Trigonal Mg5ZnS4Te2 from first principles

Mg5ZnS4Te2 was modelled from Cd5ZnS4Te2 (P3m1; itself made from CdS by substitution) by replacing Cd by Mg.

PBEsol: plane-wave DFT (VASP), gave the structure
HSE06: hybrid DFT (VASP), relaxed for itself
PET-MAD-S 1.6+D3(BJ): machine-learned potential, relaxed for itself
Hartree-Fock: Hartree-Fock theory (VASP), at the PBEsol geometry

Computing times, on virtual CPUs of a shared Intel Xeon server
Method | k-points | One run
PBEsol (VASP) | 8×8×2 | 2.8 min on 1 CPU
Hartree-Fock (VASP) | 4×4×1 | 5.5 min on 2 CPUs
HSE06 (VASP) | 4×4×1 | 1.9 min on 12 CPUs
PET-MAD-S 1.6+D3(BJ) | n/a | under 1 s on 1 CPU
One run is the wall time to compute the 12-atom cell from scratch, at fixed geometry with those k-points, plus any analysis of its bands, orbitals and charges, which differs between methods. Semilocal runs correct the energies, forces and stresses of HSE06 (VASP) for a coarse k-mesh, and a single run's time leaves them out.

Spin-orbit coupling is left out of the properties listed below, though the crystal holds Te. The formation energy's elemental references include the S8 molecule. Hartree-Fock is exact exchange with no correlation, and so no screening. Hartree-Fock typically makes a semiconductor's gap 5.9 eV too wide. The HSE06 k-mesh is coarse, which can put its gap about 0.1 eV off.

The crystal is trigonal (P3m1). Its primitive cell in extended XYZ format, in Å:
12
Lattice="4.1449 0 0 -2.0725 3.5896 0 0 0 20.2874" pbc="T T T"
S 0 0 6.153
S 2.072 1.197 3.028
S 0 0 12.219
S 2.072 1.197 9.291
Zn 0 0 9.899
Mg 0 0 3.713
Mg 2.072 1.197 0.585
Mg 2.072 1.197 6.836
Mg 0 0 16.867
Mg 2.072 1.197 12.853
Te 0 0 19.646
Te 2.072 1.197 15.643

Zn has 4 S at 2.32 to 2.47 Å.

At 0 K, PBEsol finds a vibration that is very soft or unstable.

Property | PBEsol | HSE06 | PET-MAD-S 1.6+D3(BJ) | Hartree-Fock
Band gap (eV) | 0.70 | 1.73 | n/a | 7.46
Formation energy (eV/atom) | −1.050 | −1.209 | −1.322 | n/a
Volume per atom (Å³) | 25.15 | 25.45 | 24.98 | n/a
Bulk modulus (GPa) | 50 | n/a | 51 | n/a
Harmonic-mean electron mass (m_e) | 0.232 | 0.258 | n/a | n/a
Harmonic-mean hole mass (m_e) | 0.44 | 0.47 | n/a | n/a

In PBEsol the gap is direct; the valence edge is mainly Te p; the conduction edge is mainly Zn s and S s.